Relaxed structures: Cu4NiSi2S7

In Cu4NiSi2S7, one Si atom in 4 was replaced by Ga or Ge. All runs used one cell of 28 atoms, in which the atoms and the lattice relaxed.

Ga substituting for Si in Cu4NiSi2S7 (P1), 1 in 4, spin-polarized, relaxed in PBEsol:
28
Lattice="-5.7341 -2.6071 -0.0134 -4.5131 2.5837 -7.9866 1.2087 -5.2108 -7.9883" pbc="T T T"
S -8.542 -3.989 -14.338
Cu -2.216 -2.621 -12.556
S -3.931 -4.036 -12.052
Cu -5.604 -2.625 -11.456
S -7.349 -3.936 -10.824
Ga -3.35 -5.379 -10.211
Si -3.312 -0.163 -10.247
S -4.979 -1.414 -9.685
S -5.124 -6.671 -9.621
Cu -1.057 -2.683 -9.07
Cu -6.737 -0.133 -9.145
S -8.551 -1.404 -8.667
S -2.844 -3.915 -8.544
Ni -4.532 -2.676 -7.961
Ni -4.514 2.432 -7.956
S -6.245 1.181 -7.378
S -6.205 -3.965 -7.345
Cu -2.274 -5.278 -6.875
Cu -2.271 -0.053 -6.851
S -4.033 -1.339 -6.301
Si 0.034 -2.739 -5.751
Si -5.714 -0.108 -5.736
S -1.663 -3.903 -5.189
S -7.388 -1.312 -5.157
Cu -3.424 -2.622 -4.585
S -5.104 -4.074 -4.022
Cu -6.817 -2.651 -3.443
S -2.782 -1.386 -2.861

Ge substituting for Si in Cu4NiSi2S7 (P1), 1 in 4, spin-polarized, relaxed in PBEsol:
28
Lattice="-5.7165 -2.6082 -0.0011 -4.4884 2.5985 -8.0039 1.2195 -5.2073 -8.0045" pbc="T T T"
S -8.507 -3.975 -14.346
Cu -2.194 -2.597 -12.575
S -3.897 -4.021 -12.074
Cu -5.566 -2.609 -11.472
S -7.308 -3.919 -10.831
Si -3.289 -0.15 -10.262
Ge -3.309 -5.359 -10.237
S -4.951 -1.394 -9.698
S -5.057 -6.652 -9.646
Cu -1.019 -2.667 -9.1
Cu -6.705 -0.115 -9.135
S -8.518 -1.394 -8.675
S -2.808 -3.918 -8.574
Ni -4.506 -2.686 -7.979
Ni -4.498 2.46 -7.986
S -6.204 1.201 -7.368
S -6.182 -3.973 -7.338
Cu -2.26 -5.279 -6.879
Cu -2.261 -0.054 -6.879
S -4.013 -1.347 -6.311
Si 0.033 -2.739 -5.758
Si -5.693 -0.127 -5.761
S -1.663 -3.902 -5.189
S -7.373 -1.305 -5.17
Cu -3.42 -2.616 -4.57
S -5.089 -4.079 -4.012
Cu -6.775 -2.632 -3.458
S -2.759 -1.37 -2.848
